Relaxed structures: FePt5Zn4

In FePt5Zn4, every Fe atom was replaced by Mn, Co or Ni. Each began in the structure of FePt5Zn4, and the atoms and the lattice relaxed within its symmetry.

FePt5Zn4 (P4/mmm), spin-polarized, relaxed in PBEsol (VASP):
{"group": "P4/mmm", "cell": {"a": 2.81, "c": 17.585}, "sites": [["Fe", "1a", 0, 0, 0], ["Pt", "1d", 0.5, 0.5, 0.5], ["Pt", "2h", 0.5, 0.5, 0.0983], ["Pt", "2h", 0.5, 0.5, 0.2997], ["Zn", "2g", 0, 0, 0.1996], ["Zn", "2g", 0, 0, 0.3999]]}

FePt5Zn4 (P4/mmm), spin-polarized, relaxed in rVV10 (our DFT code):
{"group": "P4/mmm", "cell": {"a": 2.878, "c": 17.913}, "sites": [["Fe", "1a", 0, 0, 0], ["Pt", "1d", 0.5, 0.5, 0.5], ["Pt", "2h", 0.5, 0.5, 0.0983], ["Pt", "2h", 0.5, 0.5, 0.2997], ["Zn", "2g", 0, 0, 0.1996], ["Zn", "2g", 0, 0, 0.3999]]}

FePt5Zn4 (P4/mmm), spin-polarized, relaxed in r2SCAN+rVV10 (our DFT code):
{"group": "P4/mmm", "cell": {"a": 2.821, "c": 17.526}, "sites": [["Fe", "1a", 0, 0, 0], ["Pt", "1d", 0.5, 0.5, 0.5], ["Pt", "2h", 0.5, 0.5, 0.1003], ["Pt", "2h", 0.5, 0.5, 0.3004], ["Zn", "2g", 0, 0, 0.2011], ["Zn", "2g", 0, 0, 0.4002]]}

FePt5Zn4 (P4/mmm), spin-polarized, relaxed in HSE06 (our DFT code):
{"group": "P4/mmm", "cell": {"a": 2.843, "c": 17.699}, "sites": [["Fe", "1a", 0, 0, 0], ["Pt", "1d", 0.5, 0.5, 0.5], ["Pt", "2h", 0.5, 0.5, 0.1028], ["Pt", "2h", 0.5, 0.5, 0.3012], ["Zn", "2g", 0, 0, 0.2024], ["Zn", "2g", 0, 0, 0.4008]]}

MnPt5Zn4 (P4/mmm), spin-polarized, relaxed in rVV10 (our DFT code):
{"group": "P4/mmm", "cell": {"a": 2.912, "c": 17.707}, "sites": [["Mn", "1a", 0, 0, 0], ["Pt", "1d", 0.5, 0.5, 0.5], ["Pt", "2h", 0.5, 0.5, 0.1009], ["Pt", "2h", 0.5, 0.5, 0.3006], ["Zn", "2g", 0, 0, 0.2012], ["Zn", "2g", 0, 0, 0.4004]]}

MnPt5Zn4 (P4/mmm), spin-polarized, relaxed in r2SCAN+rVV10 (our DFT code):
{"group": "P4/mmm", "cell": {"a": 2.856, "c": 17.331}, "sites": [["Mn", "1a", 0, 0, 0], ["Pt", "1d", 0.5, 0.5, 0.5], ["Pt", "2h", 0.5, 0.5, 0.104], ["Pt", "2h", 0.5, 0.5, 0.3017], ["Zn", "2g", 0, 0, 0.2029], ["Zn", "2g", 0, 0, 0.4009]]}

MnPt5Zn4 (P4/mmm), spin-polarized, relaxed in HSE06 (our DFT code):
{"group": "P4/mmm", "cell": {"a": 2.892, "c": 17.317}, "sites": [["Mn", "1a", 0, 0, 0], ["Pt", "1d", 0.5, 0.5, 0.5], ["Pt", "2h", 0.5, 0.5, 0.1054], ["Pt", "2h", 0.5, 0.5, 0.3024], ["Zn", "2g", 0, 0, 0.2037], ["Zn", "2g", 0, 0, 0.4012]]}

CoPt5Zn4 (P4/mmm), spin-polarized, relaxed in rVV10 (our DFT code):
{"group": "P4/mmm", "cell": {"a": 2.866, "c": 17.96}, "sites": [["Co", "1a", 0, 0, 0], ["Pt", "1d", 0.5, 0.5, 0.5], ["Pt", "2h", 0.5, 0.5, 0.0968], ["Pt", "2h", 0.5, 0.5, 0.2991], ["Zn", "2g", 0, 0, 0.1981], ["Zn", "2g", 0, 0, 0.3994]]}

CoPt5Zn4 (P4/mmm), spin-polarized, relaxed in r2SCAN+rVV10 (our DFT code) (doubtful: the run may have ended in a false, metastable or unconverged electronic or spin state):
{"group": "P4/mmm", "cell": {"a": 2.809, "c": 17.542}, "sites": [["Co", "1a", 0, 0, 0], ["Pt", "1d", 0.5, 0.5, 0.5], ["Pt", "2h", 0.5, 0.5, 0.0982], ["Pt", "2h", 0.5, 0.5, 0.2996], ["Zn", "2g", 0, 0, 0.199], ["Zn", "2g", 0, 0, 0.3997]]}

NiPt5Zn4 (P4/mmm), spin-polarized, relaxed in PBEsol (VASP):
{"group": "P4/mmm", "cell": {"a": 2.812, "c": 17.411}, "sites": [["Ni", "1a", 0, 0, 0], ["Pt", "1d", 0.5, 0.5, 0.5], ["Pt", "2h", 0.5, 0.5, 0.0957], ["Pt", "2h", 0.5, 0.5, 0.2982], ["Zn", "2g", 0, 0, 0.1964], ["Zn", "2g", 0, 0, 0.3989]]}

NiPt5Zn4 (P4/mmm), spin-polarized, relaxed in rVV10 (our DFT code):
{"group": "P4/mmm", "cell": {"a": 2.883, "c": 17.72}, "sites": [["Ni", "1a", 0, 0, 0], ["Pt", "1d", 0.5, 0.5, 0.5], ["Pt", "2h", 0.5, 0.5, 0.0959], ["Pt", "2h", 0.5, 0.5, 0.2982], ["Zn", "2g", 0, 0, 0.1965], ["Zn", "2g", 0, 0, 0.3989]]}

NiPt5Zn4 (P4/mmm), spin-polarized, relaxed in r2SCAN+rVV10 (our DFT code):
{"group": "P4/mmm", "cell": {"a": 2.821, "c": 17.334}, "sites": [["Ni", "1a", 0, 0, 0], ["Pt", "1d", 0.5, 0.5, 0.5], ["Pt", "2h", 0.5, 0.5, 0.0964], ["Pt", "2h", 0.5, 0.5, 0.2987], ["Zn", "2g", 0, 0, 0.1973], ["Zn", "2g", 0, 0, 0.3992]]}

NiPt5Zn4 (P4/mmm), spin-polarized, relaxed in HSE06 (our DFT code) (doubtful):
{"group": "P4/mmm", "cell": {"a": 2.849, "c": 17.43}, "sites": [["Ni", "1a", 0, 0, 0], ["Pt", "1d", 0.5, 0.5, 0.5], ["Pt", "2h", 0.5, 0.5, 0.0987], ["Pt", "2h", 0.5, 0.5, 0.2994], ["Zn", "2g", 0, 0, 0.1987], ["Zn", "2g", 0, 0, 0.3996]]}
